Relaxed structures: MgNbZn2

Films of MgNbZn2 with (110) faces were cut to different thicknesses. Each has the bulk's composition, and bare surfaces. The in-plane lattice was held at the bulk's, and all atoms relaxed.

MgNbZn2 (P4/mmm), relaxed in r2SCAN (VASP):
{"group": "P4/mmm", "cell": {"a": 2.947, "c": 7.446}, "sites": [["Mg", "1a", 0, 0, 0], ["Nb", "1b", 0, 0, 0.5], ["Zn", "2h", 0.5, 0.5, 0.2482]]}

MgNbZn2 (P4/mmm), relaxed in PBEsol (VASP):
{"group": "P4/mmm", "cell": {"a": 2.921, "c": 7.478}, "sites": [["Mg", "1a", 0, 0, 0], ["Nb", "1b", 0, 0, 0.5], ["Zn", "2h", 0.5, 0.5, 0.2506]]}

The (110) surface of MgNbZn2 (P4/mmm), 4.1 Å film, relaxed in r2SCAN (VASP):
8
Lattice="7.4547 0 0 0 4.1663 0 0 0 15.0659" pbc="T T F"
Mg 0 2.083 6.126
Zn 1.72 0 6.636
Zn 5.735 0 6.636
Nb 3.727 2.083 6.654
Nb 3.727 0 8.412
Zn 1.72 2.083 8.429
Zn 5.735 2.083 8.429
Mg 0 0 8.94

The (110) surface of MgNbZn2 (P4/mmm), 4.1 Å film, relaxed in PBEsol (VASP):
8
Lattice="7.4801 0 0 0 4.1307 0 0 0 15.0659" pbc="T T F"
Mg 0 2.065 6.158
Zn 1.769 0 6.625
Zn 5.712 0 6.625
Nb 3.74 2.065 6.655
Nb 3.74 0 8.411
Zn 1.769 2.065 8.441
Zn 5.712 2.065 8.441
Mg 0 0 8.908

The (110) surface of MgNbZn2 (P4/mmm), 6.2 Å film, relaxed in r2SCAN (VASP):
12
Lattice="7.4547 0 0 0 4.1663 0 0 0 17.1318" pbc="T T F"
Mg 0 2.083 6.184
Zn 1.888 0 6.497
Zn 5.567 0 6.497
Nb 3.727 2.083 6.696
Mg 0 0 8.566
Nb 3.727 0 8.566
Zn 1.725 2.083 8.566
Zn 5.73 2.083 8.566
Nb 3.727 2.083 10.435
Zn 1.888 0 10.635
Zn 5.567 0 10.635
Mg 0 2.083 10.948

The (110) surface of MgNbZn2 (P4/mmm), 6.2 Å film, relaxed in PBEsol (VASP):
12
Lattice="7.4801 0 0 0 4.1307 0 0 0 17.1318" pbc="T T F"
Mg 0 2.065 6.176
Zn 1.905 0 6.506
Zn 5.575 0 6.506
Nb 3.74 2.065 6.735
Mg 0 0 8.566
Nb 3.74 0 8.566
Zn 1.737 2.065 8.566
Zn 5.743 2.065 8.566
Nb 3.74 2.065 10.397
Zn 1.905 0 10.626
Zn 5.575 0 10.626
Mg 0 2.065 10.956

The (110) surface of MgNbZn2 (P4/mmm), 8.3 Å film, relaxed in r2SCAN (VASP):
16
Lattice="7.4547 0 0 0 4.1663 0 0 0 19.1976" pbc="T T F"
Mg 0 2.083 6.148
Zn 1.896 0 6.47
Zn 5.559 0 6.47
Nb 3.727 2.083 6.701
Mg 0 0 8.486
Nb 3.727 0 8.577
Zn 1.769 2.083 8.566
Zn 5.686 2.083 8.566
Zn 1.769 0 10.632
Zn 5.686 0 10.632
Nb 3.727 2.083 10.62
Mg 0 2.083 10.712
Nb 3.727 0 12.497
Zn 1.896 2.083 12.728
Zn 5.559 2.083 12.728
Mg 0 0 13.05

The (110) surface of MgNbZn2 (P4/mmm), 8.3 Å film, relaxed in PBEsol (VASP):
16
Lattice="7.4801 0 0 0 4.1307 0 0 0 19.1976" pbc="T T F"
Mg 0 2.065 6.155
Zn 1.92 0 6.497
Zn 5.56 0 6.497
Nb 3.74 2.065 6.734
Mg 0 0 8.487
Nb 3.74 0 8.595
Zn 1.788 2.065 8.576
Zn 5.692 2.065 8.576
Zn 1.788 0 10.621
Zn 5.692 0 10.621
Nb 3.74 2.065 10.603
Mg 0 2.065 10.71
Nb 3.74 0 12.464
Zn 1.92 2.065 12.701
Zn 5.56 2.065 12.701
Mg 0 0 13.043
